W2In2PGe (Amm2)

W2In2PGe was derived from W2Al2BC (Amm2; itself made from MoAlB by substitution) by replacing Al by In, then replacing B by P, then replacing C by Ge.

We optimised the atoms and lattice with plane-wave PBE+D3(BJ) in VASP, keeping the symmetry.

Computing times, on virtual CPUs of a shared server
Method | k-points | One run
PBE+D3(BJ) (VASP) | 12×12×12 | 3.3 min on 16 CPUs
One run is the wall time to compute the 6-atom cell from scratch, at fixed geometry with those k-points, plus any analysis of its bands, orbitals and charges, which differs between methods.

A machine-learned potential finds that this structure, once disturbed, distorts and gains at least 22 meV per atom. The density of states is a broadened average over interpolated bands, and can be 20% or more from the value at the Fermi level itself. The formation energy's elemental references include orthorhombic P.

The crystal is orthorhombic (Amm2). Its primitive cell in extended XYZ format, in Å:
6
Lattice="-3.0758 0 0 0 3.2985 0 0 -1.6492 -11.2254" pbc="T T T"
P 0 0 -10.113
Ge -1.538 1.649 -1.963
In -1.538 1.649 -4.693
In 0 0 -7.088
W 0 0 -0.596
W -1.538 1.649 -9.223

In PBE+D3(BJ) it is unstable against its elements.

Property | PBE+D3(BJ)
Formation energy (eV/atom) | 0.079
Volume per atom (Å³) | 18.98
Density of states at E_F (states/eV per atom) | 0.49

It has no band gap in PBE+D3(BJ).